Relaxed structures: In4Al3P5Sb2

One point defect at a time was put into In4Al3P5Sb2: Al vacancy (site 3 of 3); In vacancy (site 3 of 4). The perfect cell has 42 atoms. Its lattice was held, and the atoms relaxed.

In4Al3P5Sb2 (Cm), relaxed in r2SCAN:
{"group": "Cm", "cell": {"a": 18.153, "b": 4.172, "c": 10.242, "beta": 111.76}, "sites": [["Al", "2a", 0.0594, 0.5, 0.6954], ["Al", "2a", 0.2916, 0, 0.85], ["Al", "2a", 0.3624, 0.5, 0.5961], ["In", "2a", 0.1503, 0, 0.4477], ["In", "2a", 0.203, 0.5, 0.1432], ["In", "2a", 0.4379, 0, 0.2767], ["In", "2a", 0.4977, 0.5, 0.9895], ["P", "2a", 0.0002, 0, 0.7379], ["P", "2a", 0.075, 0.5, 0.4748], ["P", "2a", 0.1345, 0, 0.1864], ["P", "2a", 0.2983, 0, 0.6221], ["P", "2a", 0.4236, 0, 0.0188], ["Sb", "2a", 0.2092, 0.5, 0.8754], ["Sb", "2a", 0.357, 0.5, 0.3361]]}

In4Al3P5Sb2 (Cm), relaxed in r2SCAN+D3(BJ):
{"group": "Cm", "cell": {"a": 18.065, "b": 4.153, "c": 10.194, "beta": 111.75}, "sites": [["Al", "2a", 0.0592, 0.5, 0.6952], ["Al", "2a", 0.2915, 0, 0.85], ["Al", "2a", 0.3623, 0.5, 0.5962], ["In", "2a", 0.1506, 0, 0.4481], ["In", "2a", 0.2029, 0.5, 0.1432], ["In", "2a", 0.4381, 0, 0.2765], ["In", "2a", 0.4977, 0.5, 0.9894], ["P", "2a", 0.0003, 0, 0.7379], ["P", "2a", 0.0751, 0.5, 0.4749], ["P", "2a", 0.1344, 0, 0.1867], ["P", "2a", 0.2984, 0, 0.6221], ["P", "2a", 0.4235, 0, 0.0185], ["Sb", "2a", 0.209, 0.5, 0.8752], ["Sb", "2a", 0.3571, 0.5, 0.3361]]}

A neutral Al vacancy (site 3 of 3) in In4Al3P5Sb2 (Cm), 42-atom cell, spin-polarized, relaxed in r2SCAN:
41
Lattice="-3.8096 0 9.5068 9.0764 -6.2585 0.0115 9.0764 6.2585 0.0115" pbc="T T T"
In 9.098 -1.972 0.082
In 0.059 0 0.107
In 9.098 1.972 0.082
Sb 4.763 0 1.19
Sb 13.814 -1.692 1.25
Sb 13.814 1.692 1.25
Al 3.219 -2.249 1.421
Al 3.219 2.249 1.421
P 8.059 -2.081 2.48
P -0.944 0 2.494
P 8.059 2.081 2.48
Al 6.847 -4.194 2.868
Al 6.829 0 2.89
Al 6.847 4.194 2.868
P 2.225 -2.132 3.588
P 11.331 0 3.563
P 2.225 2.132 3.588
Al 10.052 -2.014 3.808
Al 1.018 0 3.805
Al 10.052 2.014 3.808
P 5.73 -4.183 4.986
P 5.666 0 4.976
P 5.73 4.183 4.986
In 13.274 0 5.231
In 4.225 -2.117 5.265
In 4.225 2.117 5.265
Sb 9.171 -1.988 6.329
Sb 0.091 0 6.297
Sb 9.171 1.988 6.329
In 7.421 -4.129 6.892
In 7.421 4.129 6.892
In 7.239 0 6.982
P 3.498 -2.116 7.752
P 12.676 0 7.753
P 3.498 2.116 7.752
In 11.213 -2.029 8.243
In 2.139 0 8.168
In 11.213 2.029 8.243
P 6.731 -4.117 9.344
P 6.731 4.117 9.344
P 6.874 0 9.458

A neutral Al vacancy (site 3 of 3) in In4Al3P5Sb2 (Cm), 42-atom cell, spin-polarized, relaxed in PBEsol:
41
Lattice="-3.7971 0 9.4597 9.0411 -6.2377 0.0093 9.0411 6.2377 0.0093" pbc="T T T"
P 10.7 0 0.015
In 9.081 -1.962 0.081
In 0.05 0 0.088
In 9.081 1.962 0.081
Sb 4.754 0 1.194
Sb 13.681 -1.667 1.257
Sb 13.681 1.667 1.257
Al 3.226 -2.23 1.408
Al 3.226 2.23 1.408
P 8.03 -2.077 2.459
P -0.968 0 2.46
P 8.03 2.077 2.459
Al 6.791 -4.174 2.824
Al 6.791 4.174 2.824
Al 6.822 0 2.886
P 11.337 0 3.46
P 2.215 -2.115 3.571
P 2.215 2.115 3.571
Al 10.033 -2.007 3.761
Al 0.998 0 3.775
Al 10.033 2.007 3.761
P 5.702 -4.168 4.957
P 5.651 0 4.97
P 5.702 4.168 4.957
In 4.206 -2.108 5.238
In 13.22 0 5.204
In 4.206 2.108 5.238
Sb 9.155 -1.956 6.291
Sb 0.082 0 6.266
Sb 9.155 1.956 6.291
In 7.398 -4.098 6.849
In 7.398 4.098 6.849
In 7.21 0 6.982
P 3.489 -2.104 7.717
P 12.589 0 7.713
P 3.489 2.104 7.717
In 2.132 0 8.131
In 11.159 -2.039 8.241
In 11.159 2.039 8.241
P 6.701 -4.108 9.291
P 6.701 4.108 9.291

A neutral Al vacancy (site 3 of 3) in In4Al3P5Sb2 (Cm), 42-atom cell, spin-polarized, relaxed in r2SCAN+D3(BJ):
41
Lattice="-3.7901 0 9.4636 9.0326 -6.2291 0.0126 9.0326 6.2291 0.0126" pbc="T T T"
In 9.058 -1.96 0.086
In 0.062 0 0.104
In 9.058 1.96 0.086
Sb 4.738 0 1.19
Sb 13.735 -1.667 1.25
Sb 13.735 1.667 1.25
Al 3.208 -2.243 1.415
Al 3.208 2.243 1.415
P 8.015 -2.073 2.469
P -0.94 0 2.48
P 8.015 2.073 2.469
Al 6.811 -4.177 2.851
Al 6.796 0 2.881
Al 6.811 4.177 2.851
P 11.281 0 3.524
P 2.212 -2.123 3.572
P 2.212 2.123 3.572
Al 10.003 -2.004 3.786
Al 1.015 0 3.786
Al 10.003 2.004 3.786
P 5.702 -4.164 4.962
P 5.639 0 4.96
P 5.702 4.164 4.962
In 4.202 -2.108 5.242
In 13.205 0 5.202
In 4.202 2.108 5.242
Sb 9.131 -1.973 6.3
Sb 0.092 0 6.267
Sb 9.131 1.973 6.3
In 7.387 -4.107 6.86
In 7.387 4.107 6.86
In 7.204 0 6.963
P 3.485 -2.106 7.72
P 12.618 0 7.716
P 3.485 2.106 7.72
In 2.129 0 8.135
In 11.16 -2.02 8.215
In 11.16 2.02 8.215
P 6.703 -4.097 9.302
P 6.703 4.097 9.302
P 6.86 0 9.436

A neutral In vacancy (site 3 of 4) in In4Al3P5Sb2 (Cm), 42-atom cell, spin-polarized, relaxed in r2SCAN:
41
Lattice="-3.8096 0 9.5068 9.0764 -6.2585 0.0115 9.0764 6.2585 0.0115" pbc="T T T"
In 9.107 -1.978 0.088
In 0.054 0 0.091
In 9.107 1.978 0.088
Sb 13.891 -2.068 1.186
Sb 4.755 0 1.209
Sb 13.891 2.068 1.186
Al 12.21 0 1.381
Al 3.172 -2.126 1.476
Al 3.172 2.126 1.476
P 8.091 -2.057 2.492
P -0.982 0 2.478
P 8.091 2.057 2.492
Al 6.869 -4.149 2.883
Al 6.807 0 2.939
Al 6.869 4.149 2.883
P 11.38 0 3.61
P 2.189 -2.116 3.668
P 2.189 2.116 3.668
Al 10.031 -2.005 3.892
Al 0.953 0 3.87
Al 10.031 2.005 3.892
P 5.743 -4.123 4.986
P 5.743 4.123 4.986
P 5.855 0 5.08
In 4.296 -1.997 5.257
In 13.403 0 5.291
In 4.296 1.997 5.257
Sb -0.009 0 6.343
Sb 9.009 -1.51 6.351
Sb 9.009 1.51 6.351
In 7.444 -3.96 6.896
In 7.444 3.96 6.896
P 3.492 -2.101 7.729
P 3.492 2.101 7.729
P 12.662 0 7.762
In 11.172 -2.044 8.105
In 11.172 2.044 8.105
In 2.103 0 8.151
P 6.826 0 9.157
P 6.721 -4.117 9.349
P 6.721 4.117 9.349

A neutral In vacancy (site 3 of 4) in In4Al3P5Sb2 (Cm), 42-atom cell, spin-polarized, relaxed in PBEsol:
41
Lattice="-3.7971 0 9.4597 9.0411 -6.2377 0.0093 9.0411 6.2377 0.0093" pbc="T T T"
In 9.071 -1.962 0.073
In 0.042 0 0.08
In 9.071 1.962 0.073
Sb 13.842 -2.056 1.171
Sb 4.751 0 1.217
Sb 13.842 2.056 1.171
Al 12.139 0 1.355
Al 3.154 -2.121 1.47
Al 3.154 2.121 1.47
P 8.063 -2.042 2.468
P -0.978 0 2.457
P 8.063 2.042 2.468
Al 6.854 -4.132 2.868
Al 6.854 4.132 2.868
Al 6.776 0 2.97
P 11.331 0 3.596
P 2.191 -2.107 3.666
P 2.191 2.107 3.666
Al 0.958 0 3.841
Al 9.988 -2.004 3.884
Al 9.988 2.004 3.884
P 5.711 -4.102 4.96
P 5.711 4.102 4.96
In 4.302 -1.959 5.226
P 5.921 0 5.162
In 4.302 1.959 5.226
In 13.35 0 5.255
Sb 8.928 -1.502 6.326
Sb -0.008 0 6.308
Sb 8.928 1.502 6.326
In 7.41 -3.957 6.857
In 7.41 3.957 6.857
P 3.474 -2.093 7.682
P 12.596 0 7.71
P 3.474 2.093 7.682
In 11.11 -2.042 8.036
In 11.11 2.042 8.036
In 2.093 0 8.114
P 6.814 0 9.035
P 6.681 -4.102 9.298
P 6.681 4.102 9.298

A neutral In vacancy (site 3 of 4) in In4Al3P5Sb2 (Cm), 42-atom cell, spin-polarized, relaxed in r2SCAN+D3(BJ):
41
Lattice="-3.7901 0 9.4636 9.0326 -6.2291 0.0126 9.0326 6.2291 0.0126" pbc="T T T"
In 9.065 -1.965 0.084
In 0.049 0 0.089
In 9.065 1.965 0.084
Sb 13.825 -2.057 1.183
Sb 4.734 0 1.215
Sb 13.825 2.057 1.183
Al 12.147 0 1.368
Al 3.157 -2.117 1.474
Al 3.157 2.117 1.474
P 8.055 -2.047 2.477
P -0.976 0 2.466
P 8.055 2.047 2.477
Al 6.841 -4.129 2.869
Al 6.782 0 2.932
Al 6.841 4.129 2.869
P 11.324 0 3.592
P 2.179 -2.106 3.659
P 2.179 2.106 3.659
Al 9.982 -1.997 3.881
Al 0.95 0 3.855
Al 9.982 1.997 3.881
P 5.717 -4.103 4.962
P 5.717 4.103 4.962
P 5.847 0 5.075
In 4.279 -1.985 5.234
In 4.279 1.985 5.234
In 13.337 0 5.262
Sb 8.95 -1.5 6.325
Sb -0.01 0 6.317
Sb 8.95 1.5 6.325
In 7.406 -3.942 6.869
In 7.406 3.942 6.869
P 3.476 -2.092 7.693
P 12.599 0 7.722
P 3.476 2.092 7.693
In 11.111 -2.036 8.065
In 2.092 0 8.121
In 11.111 2.036 8.065
P 6.803 0 9.09
P 6.69 -4.099 9.311
P 6.69 4.099 9.311
